Relaxed structures: Ba2Nb5O9

In Ba2Nb5O9, one Ba atom in 4 was replaced by K or Ra. All runs used one cell of 32 atoms, in which the atoms and the lattice relaxed.

Ba2Nb5O9 (P4/mmm), relaxed in BEEF-vdW (VASP):
{"group": "P4/mmm", "cell": {"a": 4.209, "c": 12.351}, "sites": [["Ba", "2g", 0, 0, 0.1685], ["Nb", "1c", 0.5, 0.5, 0], ["Nb", "2e", 0, 0.5, 0.5], ["Nb", "2h", 0.5, 0.5, 0.3372], ["O", "1b", 0, 0, 0.5], ["O", "2f", 0, 0.5, 0], ["O", "2h", 0.5, 0.5, 0.1606], ["O", "4i", 0, 0.5, 0.3279]]}

K substituting for Ba in Ba2Nb5O9 (P4/mmm), 1 in 4, relaxed in r2SCAN (VASP):
{"group": "I4mm", "cell": {"a": 5.884, "c": 24.517}, "sites": [["Ba", "2a", 0, 0, 0.4173], ["Ba", "2a", 0, 0, 0.5835], ["Ba", "2a", 0, 0, 0.9186], ["K", "2a", 0, 0, 0.084], ["Nb", "4b", 0, 0.5, 0.0013], ["Nb", "4b", 0, 0.5, 0.1671], ["Nb", "4b", 0, 0.5, 0.3321], ["Nb", "8c", 0.2499, 0.2499, 0.2497], ["O", "2a", 0, 0, 0.2499], ["O", "2a", 0, 0, 0.7502], ["O", "4b", 0, 0.5, 0.08], ["O", "4b", 0, 0.5, 0.4196], ["O", "8c", 0.2475, 0.2475, 0.6641], ["O", "8c", 0.2476, 0.2476, 0.4991], ["O", "8c", 0.2499, 0.2499, 0.8362]]}

K substituting for Ba in Ba2Nb5O9 (P4/mmm), 1 in 4, relaxed in PBEsol (VASP):
{"group": "I4mm", "cell": {"a": 5.846, "c": 24.359}, "sites": [["Ba", "2a", 0, 0, 0.4173], ["Ba", "2a", 0, 0, 0.5834], ["Ba", "2a", 0, 0, 0.9184], ["K", "2a", 0, 0, 0.0839], ["Nb", "4b", 0, 0.5, 0.0011], ["Nb", "4b", 0, 0.5, 0.1666], ["Nb", "4b", 0, 0.5, 0.3327], ["Nb", "8c", 0.2499, 0.2499, 0.2498], ["O", "2a", 0, 0, 0.25], ["O", "2a", 0, 0, 0.7503], ["O", "4b", 0, 0.5, 0.0805], ["O", "4b", 0, 0.5, 0.4191], ["O", "8c", 0.2474, 0.2474, 0.6641], ["O", "8c", 0.2476, 0.2476, 0.4989], ["O", "8c", 0.2499, 0.2499, 0.8365]]}

K substituting for Ba in Ba2Nb5O9 (P4/mmm), 1 in 4, relaxed in BEEF-vdW (VASP):
{"group": "I4mm", "cell": {"a": 5.929, "c": 24.739}, "sites": [["Ba", "2a", 0, 0, 0.4172], ["Ba", "2a", 0, 0, 0.5836], ["Ba", "2a", 0, 0, 0.9185], ["K", "2a", 0, 0, 0.0841], ["Nb", "4b", 0, 0.5, 0.0012], ["Nb", "4b", 0, 0.5, 0.1673], ["Nb", "4b", 0, 0.5, 0.332], ["Nb", "8c", 0.2499, 0.2499, 0.2498], ["O", "2a", 0, 0, 0.2501], ["O", "2a", 0, 0, 0.7503], ["O", "4b", 0, 0.5, 0.0797], ["O", "4b", 0, 0.5, 0.4196], ["O", "8c", 0.2474, 0.2474, 0.6645], ["O", "8c", 0.2475, 0.2475, 0.4989], ["O", "8c", 0.25, 0.25, 0.836]]}

Ra substituting for Ba in Ba2Nb5O9 (P4/mmm), 1 in 4, relaxed in r2SCAN (VASP):
{"group": "I4mm", "cell": {"a": 5.917, "c": 24.562}, "sites": [["Ba", "2a", 0, 0, 0.4156], ["Ba", "2a", 0, 0, 0.5842], ["Ba", "2a", 0, 0, 0.9154], ["Nb", "4b", 0, 0.5, 0.1689], ["Nb", "4b", 0, 0.5, 0.3316], ["Nb", "4b", 0, 0.5, 0.4994], ["Nb", "8c", 0.25, 0.25, 0.7504], ["O", "2a", 0, 0, 0.2502], ["O", "2a", 0, 0, 0.7506], ["O", "4b", 0, 0.5, 0.08], ["O", "4b", 0, 0.5, 0.4193], ["O", "8c", 0.2484, 0.2484, 0.6646], ["O", "8c", 0.2489, 0.2489, 0.4991], ["O", "8c", 0.2499, 0.2499, 0.8364], ["Ra", "2a", 0, 0, 0.084]]}

Ra substituting for Ba in Ba2Nb5O9 (P4/mmm), 1 in 4, relaxed in PBEsol (VASP):
{"group": "I4mm", "cell": {"a": 5.873, "c": 24.397}, "sites": [["Ba", "2a", 0, 0, 0.4158], ["Ba", "2a", 0, 0, 0.584], ["Ba", "2a", 0, 0, 0.9156], ["Nb", "4b", 0, 0.5, 0.1682], ["Nb", "4b", 0, 0.5, 0.3323], ["Nb", "4b", 0, 0.5, 0.4995], ["Nb", "8c", 0.25, 0.25, 0.7503], ["O", "2a", 0, 0, 0.2503], ["O", "2a", 0, 0, 0.7504], ["O", "4b", 0, 0.5, 0.0807], ["O", "4b", 0, 0.5, 0.4188], ["O", "8c", 0.2485, 0.2485, 0.6643], ["O", "8c", 0.2491, 0.2491, 0.4991], ["O", "8c", 0.25, 0.25, 0.8365], ["Ra", "2a", 0, 0, 0.0838]]}

Ra substituting for Ba in Ba2Nb5O9 (P4/mmm), 1 in 4, relaxed in BEEF-vdW (VASP):
{"group": "I4mm", "cell": {"a": 5.96, "c": 24.776}, "sites": [["Ba", "2a", 0, 0, 0.4156], ["Ba", "2a", 0, 0, 0.5842], ["Ba", "2a", 0, 0, 0.9154], ["Nb", "4b", 0, 0.5, 0.1691], ["Nb", "4b", 0, 0.5, 0.3315], ["Nb", "4b", 0, 0.5, 0.4994], ["Nb", "8c", 0.25, 0.25, 0.7503], ["O", "2a", 0, 0, 0.2502], ["O", "2a", 0, 0, 0.7506], ["O", "4b", 0, 0.5, 0.0798], ["O", "4b", 0, 0.5, 0.4195], ["O", "8c", 0.2484, 0.2484, 0.6648], ["O", "8c", 0.2489, 0.2489, 0.4991], ["O", "8c", 0.2499, 0.2499, 0.8361], ["Ra", "2a", 0, 0, 0.084]]}
